Ti5In4Ga (P4/mmm)

The starting structure is a calculated one from the Alexandria database (agm006110882).

How was it computed?
r2SCAN: meta-GGA DFT (our DFT code), gave the structure
HSE06: hybrid DFT (our DFT code), at the r2SCAN geometry
PBEsol: plane-wave DFT (our DFT code), relaxed for itself
SevenNet-0: machine-learned potential, relaxed for itself

Computing times, on virtual CPUs of a shared AMD EPYC server
Method | k-points | One run
r2SCAN (our DFT code) | 11×11×2 | 54 s on 1 CPU
r2SCAN (VASP) | 11×11×2 | not given
PBEsol (our DFT code) | 11×11×2 | 32 s on 1 CPU
TM (VASP) | 11×11×2 | not given
MS-B86bl (VASP) | 11×11×2 | not given
r2SCAN (our DFT code, second run) | 11×11×2 | 34 s on 1 CPU
HSE06 (our DFT code) | 10×10×2 | 42 s on 6 CPUs
SevenNet-0 | n/a | under 1 s on 1 CPU
One run is the wall time to compute the 10-atom cell from scratch, at fixed geometry with those k-points, plus any analysis of its bands, orbitals and charges, which differs between methods.

HSE06 tends to make a metal's bands too wide and its moments too large, so a GGA is often nearer to measurement. The density of states is a broadened average over interpolated bands, and can be 20% or more from the value at the Fermi level itself.

Where are the atoms?
The crystal is tetragonal (P4/mmm). Its primitive cell in POSCAR format:
Ti5In4Ga
1.0
2.9495 0 0
0 2.9495 0
0 0 20.9528
Ti Ga In
5 1 4
Direct
0 0 0
0 0 0.2047
0 0 0.7953
0 0 0.4129
0 0 0.5871
0.5 0.5 0.5
0.5 0.5 0.1025
0.5 0.5 0.8975
0.5 0.5 0.308
0.5 0.5 0.692

What does the calculation predict?
Formation energy (eV/atom): r2SCAN gives −0.313, PBEsol gives −0.285, SevenNet-0 gives −0.256
Volume per atom (Å³): r2SCAN gives 18.23, PBEsol gives 17.75, SevenNet-0 gives 18.43
Bulk modulus (GPa): PBEsol gives 113, SevenNet-0 gives 102
Density of states at E_F (states/eV per atom): r2SCAN gives 0.70, HSE06 gives 0.46, PBEsol gives 0.82
Shear modulus (GPa): PBEsol gives 64, SevenNet-0 gives 20
Debye temperature from elasticity (K): PBEsol gives 378, SevenNet-0 gives 217
Highest phonon at Γ (cm⁻¹): PBEsol gives 260, SevenNet-0 gives 236

It has no band gap in r2SCAN, and the states at the Fermi level are mainly Ti d. It has none in HSE06 either.

What is known of its stability?
At 0 K, PBEsol finds no imaginary vibration at the zone centre.